Crystal record: Pt5Ru (Cmmm)

This crystal was modelled from Pt5Ni (Cmmm) by replacing Ni by Ru.

VASP relaxed the cell in r2SCAN, with PBE PAW potentials (Ru_pv, Pt), a 450 eV cutoff, Gaussian smearing of 0.1 eV. A copy was also relaxed with PBEsol (VASP), the machine-learned potential PET-OMat-S and BEEF-vdW (VASP).

Computing times, on virtual CPUs of a shared Intel Xeon server
Method | k-points | One run
r2SCAN (VASP) | 10×10×10 | not given
PBEsol (VASP) | 10×10×10 | not given
BEEF-vdW (VASP) | 10×10×10 | not given
LAK (VASP) | 10×10×10 | not given
PET-OMat-S | n/a | under 1 s on 1 CPU
PBEsol+DMFT (w2dynamics) | 10×10×10 | 9.3 min on 8 CPUs
One run is the wall time to compute the 6-atom cell from scratch, at fixed geometry with those k-points, plus any analysis of its bands, orbitals and charges, which differs between methods. DMFT's k-points and times are for primitive cells, which can have fewer atoms, and one run covers its bands and all the iterations of its loop.

Optical values are for the mean permittivity over polarisations, from direct transitions, broadened by 0.1 eV or more, and lack excitons, local fields and phonons. They have a k-mesh of their own (16×16×16), which can leave them a few per cent off. Free electrons have Gaussian fillings of 0.2 eV here, and an assumed damping of 0.1 eV. In tests on known metals, the reflectance of orange or red light was typically 5 points off, but up to 30 in coloured ones such as copper and gold. In tests on known crystals, the index and extinction at 193 nm were typically 0.1 off, and at times 0.6. BEEF-vdW is a GGA with nonlocal correlation for dispersion forces, fitted with surface chemistry in mind. The density of states is a broadened average over interpolated bands, and can be 20% or more from the value at the Fermi level itself.

The crystal is orthorhombic (Cmmm). Its primitive cell in fractional coordinates:
a, b, c = 6.226, 6.226, 3.912 Å; α, β, γ = 90°, 90°, 143.5°
Ru 0 0 0
Pt 0.5 0.5 0.5
Pt 0.6633 0.3367 0
Pt 0.3367 0.6633 0
Pt 0.8364 0.1636 0.5
Pt 0.1636 0.8364 0.5

Property | Method and value
Formation energy (eV/atom) | r2SCAN gives 0.023, PBEsol gives 0.020, PET-OMat-S gives 0.017, BEEF-vdW gives 0.031
Volume per atom (Å³) | r2SCAN gives 15.03, PBEsol gives 14.73, PET-OMat-S gives 15.30, BEEF-vdW gives 15.57
Reflectance at 589 nm (%) | r2SCAN gives 75.7, PBEsol gives 75.9
Refractive index at 589 nm | r2SCAN gives 2.39, PBEsol gives 2.39
Extinction coefficient at 193 nm | r2SCAN gives 1.51, PBEsol gives 1.47
Bulk modulus (GPa) | PET-OMat-S gives 240
Density of states at E_F (states/eV per atom) | r2SCAN gives 1.50, PBEsol gives 1.54, BEEF-vdW gives 1.71

It has no band gap in r2SCAN, and the states at the Fermi level are mainly Pt d and Ru d. Dynamical mean-field theory (PBEsol+DMFT in w2dynamics; U = 4.7 eV and J = 0.62 eV on Ru d) describes the paramagnet at 600 K. Such results depend on U and J. The paramagnet is a Fermi liquid. It has a mass enhancement of 1.1 and no large unscreened d moment.

At 0 K, PBEsol finds no imaginary vibration at the zone centre. In r2SCAN it is unstable against its elements.